Relaxed structures: Ge3Si3N8

In Ge3Si3N8, one Ge atom in 6 was replaced by Ga or Sb. All runs used one cell of 28 atoms, in which the atoms and the lattice relaxed.

Sb substituting for Ge in Ge3Si3N8 (P-6), 1 in 6, relaxed in PBEsol (VASP):
28
Lattice="0 0 6.0604 3.9733 -6.9283 0 7.8382 -0.0625 0" pbc="T T T"
N 9.236 -6.74 1.515
N 5.506 -4.87 1.515
Ge 3.758 -4.265 1.515
N 8.897 -2.558 1.515
N 4.123 -2.491 1.515
Ge 5.741 -1.659 1.515
Sb 2.599 -1.103 1.515
Si 9.243 -5.789 3.038
N 2.863 -4.773 3.032
N 7.877 -4.7 3.046
Si 8.132 -2.972 3.038
Si 6.226 -5.24 3.076
N 6.633 -2.075 3.055
N 2.144 -0.027 3.181
N 9.247 -6.717 4.545
N 5.458 -4.615 4.545
Ge 3.668 -4.093 4.545
N 8.951 -2.563 4.545
N 3.896 -2.253 4.545
Ge 5.644 -1.63 4.545
Ge 2.403 -1.163 4.545
N 2.144 -0.027 5.91
Si 6.226 -5.24 6.014
N 7.877 -4.7 6.045
N 6.633 -2.075 6.035
Si 9.243 -5.789 6.052
N 2.863 -4.773 6.058
Si 8.132 -2.972 6.053
